Relaxed structures: NbSnS2Se2

Sheets with different numbers of (100) layers were taken from layered NbSnS2Se2, stacked as in the bulk. Indices refer to the conventional cell of the ordered crystal (Cm). Each sheet stands free in vacuum, and its atoms and in-plane lattice relaxed.

NbSnS2Se2 (Cm), relaxed in PBE+D3(BJ) (VASP):
{"group": "Cm", "cell": {"a": 13.18, "b": 3.585, "c": 6.585, "beta": 119.88}, "sites": [["Nb", "2a", 0.4932, 0, 0.4852], ["S", "2a", 0.121, 0, 0.4718], ["S", "2a", 0.3767, 0, 0.0649], ["Se", "2a", 0.1411, 0.5, 0.9413], ["Se", "2a", 0.36, 0.5, 0.5261], ["Sn", "2a", 0.0079, 0, 0.0107]]}

A sheet of NbSnS2Se2 (Cm), 1 layer, relaxed in PBE+D3(BJ) (VASP):
6
Lattice="6.5932 0 0 0 3.5848 0 0 0 16.2107" pbc="T T F"
Se 2.352 0 6.567
S 5.245 1.792 6.635
Sn 6.587 0 7.876
Nb 3.301 1.792 8.319
S 4.404 0 9.542
Se 1.187 1.792 9.654

A sheet of NbSnS2Se2 (Cm), 2 layers, relaxed in PBE+D3(BJ) (VASP):
12
Lattice="6.5929 0 0 0 3.5731 0 0 0 21.9193" pbc="T T F"
Se 2.329 0 6.512
S 5.249 1.787 6.605
Sn 6.586 0 7.868
Nb 3.3 1.787 8.247
S 4.371 0 9.505
Se 1.203 1.787 9.623
Se 5.472 1.787 12.244
S 2.074 0 12.43
Nb 0.065 0 13.716
Sn 3.267 1.787 13.99
S 0.973 1.787 15.227
Se 4.622 0 15.47
